Relaxed structures: CuNi2O3

A uniaxial stress strained CuNi2O3 along [001]. Positive strain is tensile. Indices refer to the conventional cell of the ordered crystal (C2/m). On the cubic axes of the simpler crystal in which Ni and Cu aren't told apart, [001] is of the type <211>. The atoms and the rest of the lattice relaxed, so that the only stress is the imposed one.

CuNi2O3 (C2/m), -0.8% uniaxial strain along [001], spin-polarized, relaxed in PBEsol (VASP):
{"group": "C2/m", "cell": {"a": 5.107, "b": 8.815, "c": 5.054, "beta": 110.51}, "sites": [["Cu", "2b", 0, 0.5, 0], ["Cu", "2c", 0, 0, 0.5], ["Ni", "4g", 0, 0.1644, 0], ["Ni", "4h", 0, 0.3336, 0.5], ["O", "4i", 0.2327, 0, 0.2648], ["O", "8j", 0.2393, 0.3234, 0.2441]]}

CuNi2O3 (C2/m), -1.6% uniaxial strain along [001], spin-polarized, relaxed in PBEsol (VASP):
{"group": "C2/m", "cell": {"a": 5.12, "b": 8.841, "c": 5.013, "beta": 110.4}, "sites": [["Cu", "2b", 0, 0.5, 0], ["Cu", "2c", 0, 0, 0.5], ["Ni", "4g", 0, 0.1646, 0], ["Ni", "4h", 0, 0.3336, 0.5], ["O", "4i", 0.2332, 0, 0.2637], ["O", "8j", 0.2398, 0.3233, 0.2444]]}

CuNi2O3 (C2/m), -2.4% uniaxial strain along [001], spin-polarized, relaxed in PBEsol (VASP):
{"group": "C2/m", "cell": {"a": 5.128, "b": 8.869, "c": 4.972, "beta": 110.24}, "sites": [["Cu", "2b", 0, 0.5, 0], ["Cu", "2c", 0, 0, 0.5], ["Ni", "4g", 0, 0.1649, 0], ["Ni", "4h", 0, 0.3337, 0.5], ["O", "4i", 0.2346, 0, 0.2627], ["O", "8j", 0.2411, 0.3231, 0.2446]]}

CuNi2O3 (C2/m), -2.4% uniaxial strain along [001], other dimensions held, spin-polarized, relaxed in PBEsol (VASP):
{"group": "C2/m", "cell": {"a": 5.085, "b": 8.786, "c": 4.974, "beta": 110.23}, "sites": [["Cu", "2b", 0, 0.5, 0], ["Cu", "2c", 0, 0, 0.5], ["Ni", "4g", 0, 0.1647, 0], ["Ni", "4h", 0, 0.3338, 0.5], ["O", "4i", 0.2358, 0, 0.2627], ["O", "8j", 0.2418, 0.3236, 0.2448]]}
